Relaxed structures: Ti3Nb2CN4

One point defect at a time was put into Ti3Nb2CN4: N vacancy (site 3 of 4); N vacancy (site 4 of 4); Nb vacancy (next to 2 C and 4 N). The perfect cell has 30 atoms. Its lattice was held, and the atoms relaxed.

Ti3Nb2CN4 (Cm), relaxed in PBEsol:
{"group": "Cm", "cell": {"a": 10.083, "b": 3.038, "c": 7.459, "beta": 119.69}, "sites": [["C", "2a", 0.4999, 0.5, 0.5113], ["N", "2a", 0.0972, 0.5, 0.898], ["N", "2a", 0.1999, 0, 0.2975], ["N", "2a", 0.3017, 0.5, 0.7052], ["N", "2a", 0.4015, 0, 0.0876], ["Nb", "2a", 0.0964, 0.5, 0.4043], ["Nb", "2a", 0.3066, 0.5, 0.2017], ["Ti", "2a", 0.197, 0, 0.7982], ["Ti", "2a", 0.4029, 0, 0.6012], ["Ti", "2a", 0.497, 0.5, 0.995]]}

A neutral N vacancy (site 3 of 4) in Ti3Nb2CN4 (Cm), 30-atom cell, relaxed in r2SCAN:
29
Lattice="-5.0718 -4.5913 0.0142 -5.0718 4.5913 0.0142 3.7068 0 -6.5411" pbc="T T T"
Ti -6.376 0 -6.457
N -2.665 -3.082 -5.988
N -2.71 0 -5.952
N -2.665 3.082 -5.988
Nb -4.065 -1.562 -5.207
Nb 1.033 0 -5.197
Nb -4.065 1.562 -5.207
N -0.441 -1.539 -4.573
N -5.495 0 -4.572
N -0.441 1.539 -4.573
Nb -1.91 -3.079 -3.903
Nb -1.883 0 -3.93
Nb -1.91 3.079 -3.903
C -3.244 -1.523 -3.176
C 1.759 0 -3.177
C -3.244 1.523 -3.176
Ti -4.571 -2.992 -2.63
Ti -4.562 0 -2.578
Ti -4.571 2.992 -2.63
N -5.994 -1.533 -1.91
N -5.994 1.533 -1.91
Ti -7.384 0 -1.368
Ti -2.384 -1.61 -1.26
Ti -2.384 1.61 -1.26
N -3.721 -3.067 -0.668
N -3.721 3.067 -0.668
N -3.704 0 -0.649
Ti -5.088 -1.516 0.005
Ti -5.088 1.516 0.005

A neutral N vacancy (site 3 of 4) in Ti3Nb2CN4 (Cm), 30-atom cell, relaxed in PBEsol:
29
Lattice="-5.0417 -4.5571 0.0107 -5.0417 4.5571 0.0107 3.6805 0 -6.4875" pbc="T T T"
Ti -6.343 0 -6.41
N -2.659 -3.056 -5.928
N -2.699 0 -5.9
N -2.659 3.056 -5.928
Nb -4.064 -1.548 -5.18
Nb 0.999 0 -5.175
Nb -4.064 1.548 -5.18
N -0.442 -1.524 -4.529
N -5.465 0 -4.537
N -0.442 1.524 -4.529
Nb -1.881 -3.053 -3.87
Nb -1.869 0 -3.912
Nb -1.881 3.053 -3.87
C -3.225 -1.511 -3.162
C 1.758 0 -3.165
C -3.225 1.511 -3.162
Ti -4.542 -2.971 -2.607
Ti -4.542 2.971 -2.607
Ti -4.548 0 -2.548
N -5.959 -1.525 -1.901
N -5.959 1.525 -1.901
Ti -7.342 0 -1.344
Ti -2.369 -1.597 -1.246
Ti -2.369 1.597 -1.246
N -3.701 -3.046 -0.67
N -3.68 0 -0.654
N -3.701 3.046 -0.67
Ti -5.049 -1.51 -0.005
Ti -5.049 1.51 -0.005

A neutral N vacancy (site 4 of 4) in Ti3Nb2CN4 (Cm), 30-atom cell, relaxed in r2SCAN:
29
Lattice="-5.0718 -4.5913 0.0142 -5.0718 4.5913 0.0142 3.7068 0 -6.5411" pbc="T T T"
Ti -1.417 -1.612 -6.508
Ti -1.417 1.612 -6.508
N -2.712 -3.081 -5.952
N -2.63 0 -5.976
N -2.712 3.081 -5.952
Nb -4.04 -1.498 -5.178
Nb 1 0 -5.204
Nb -4.04 1.498 -5.178
N -0.434 -1.525 -4.615
N -5.516 0 -4.566
N -0.434 1.525 -4.615
Nb -1.892 -3.034 -3.891
Nb -1.925 0 -3.867
Nb -1.892 3.034 -3.891
C 1.819 0 -3.214
C -3.282 -1.514 -3.14
C -3.282 1.514 -3.14
Ti -4.658 0 -2.667
Ti -4.565 -3.055 -2.62
Ti -4.565 3.055 -2.62
N -5.986 -1.524 -1.893
N -0.924 0 -1.912
N -5.986 1.524 -1.893
Ti -2.252 -1.616 -1.348
Ti -7.434 0 -1.277
Ti -2.252 1.616 -1.348
N -3.7 -3.058 -0.645
N -3.7 3.058 -0.645
Ti -0.017 0 -0.074

A neutral N vacancy (site 4 of 4) in Ti3Nb2CN4 (Cm), 30-atom cell, relaxed in PBEsol:
29
Lattice="-5.0417 -4.5571 0.0107 -5.0417 4.5571 0.0107 3.6805 0 -6.4875" pbc="T T T"
Ti -1.417 -1.602 -6.461
Ti -1.417 1.602 -6.461
N -2.701 -3.059 -5.898
N -2.628 0 -5.912
N -2.701 3.059 -5.898
Nb -4.041 -1.499 -5.158
Nb 0.981 0 -5.161
Nb -4.041 1.499 -5.158
N -0.434 -1.51 -4.577
N -0.434 1.51 -4.577
N -5.484 0 -4.535
Nb -1.865 -3.013 -3.862
Nb -1.865 3.013 -3.862
Nb -1.894 0 -3.833
C 1.809 0 -3.192
C -3.259 -1.505 -3.133
C -3.259 1.505 -3.133
Ti -4.549 -3.029 -2.587
Ti -4.635 0 -2.648
Ti -4.549 3.029 -2.587
N -5.95 -1.51 -1.885
N -0.919 0 -1.903
N -5.95 1.51 -1.885
Ti -2.235 -1.602 -1.333
Ti -7.379 0 -1.262
Ti -2.235 1.602 -1.333
N -3.681 -3.032 -0.648
N -3.681 3.032 -0.648
Ti -0.019 0 -0.072

A neutral Nb vacancy (next to 2 C and 4 N) in Ti3Nb2CN4 (Cm), 30-atom cell, relaxed in r2SCAN:
29
Lattice="-5.0718 -4.5913 0.0142 -5.0718 4.5913 0.0142 3.7068 0 -6.5411" pbc="T T T"
Ti -1.395 -1.495 -6.499
Ti -6.402 0 -6.476
Ti -1.395 1.495 -6.499
N -2.696 0 -5.996
N -2.698 -3.073 -5.944
N -2.698 3.073 -5.944
Nb -3.992 -1.476 -5.175
Nb 0.937 0 -5.154
Nb -3.992 1.476 -5.175
N -0.397 -1.583 -4.63
N -5.512 0 -4.556
N -0.397 1.583 -4.63
Nb -1.915 -2.984 -3.874
Nb -1.915 2.984 -3.874
C -3.256 -1.521 -3.194
C 1.808 0 -3.222
C -3.256 1.521 -3.194
Ti -4.521 0 -2.657
Ti -4.687 -3.14 -2.603
Ti -4.687 3.14 -2.603
N -5.996 -1.542 -1.89
N -5.996 1.542 -1.89
N -0.908 0 -1.83
Ti -2.307 -1.483 -1.387
Ti -7.41 0 -1.381
Ti -2.307 1.483 -1.387
N -3.702 -3.075 -0.655
N -3.702 3.075 -0.655
N -3.712 0 -0.646

A neutral Nb vacancy (next to 2 C and 4 N) in Ti3Nb2CN4 (Cm), 30-atom cell, relaxed in PBEsol:
29
Lattice="-5.0417 -4.5571 0.0107 -5.0417 4.5571 0.0107 3.6805 0 -6.4875" pbc="T T T"
Ti -1.385 -1.487 -6.456
Ti -1.385 1.487 -6.456
Ti -6.372 0 -6.437
N -2.69 -3.048 -5.893
N -2.675 0 -5.935
N -2.69 3.048 -5.893
Nb -3.991 -1.466 -5.153
Nb -3.991 1.466 -5.153
Nb 0.911 0 -5.127
N -0.409 -1.557 -4.581
N -0.409 1.557 -4.581
N -5.482 0 -4.518
Nb -1.884 -2.965 -3.848
Nb -1.884 2.965 -3.848
C -3.231 -1.507 -3.18
C 1.799 0 -3.2
C -3.231 1.507 -3.18
Ti -4.658 -3.103 -2.58
Ti -4.509 0 -2.628
Ti -4.658 3.103 -2.58
N -5.96 -1.528 -1.883
N -5.96 1.528 -1.883
N -0.903 0 -1.833
Ti -2.293 -1.474 -1.363
Ti -7.363 0 -1.357
Ti -2.293 1.474 -1.363
N -3.681 -3.047 -0.655
N -3.69 0 -0.651
N -3.681 3.047 -0.655
